Relaxed structures: BaCaCd2O4

In BaCaCd2O4, every Ca atom was replaced by Mg or Zn. Each began in the structure of BaCaCd2O4, and the atoms and the lattice relaxed within its symmetry.

BaMgCd2O4 (P4/mmm), unstable to distortion according to a learned potential, relaxed in PBE (VASP):
{"group": "P4/mmm", "cell": {"a": 4.348, "c": 6.764}, "sites": [["Ba", "1c", 0.5, 0.5, 0], ["Cd", "2g", 0, 0, 0.2814], ["Mg", "1d", 0.5, 0.5, 0.5], ["O", "4i", 0, 0.5, 0.2794]]}

BaZnCd2O4 (P4/mmm), unstable to distortion according to a learned potential, relaxed in PBE (VASP):
{"group": "P4/mmm", "cell": {"a": 4.356, "c": 6.735}, "sites": [["Ba", "1c", 0.5, 0.5, 0], ["Cd", "2g", 0, 0, 0.2831], ["O", "4i", 0, 0.5, 0.2756], ["Zn", "1d", 0.5, 0.5, 0.5]]}
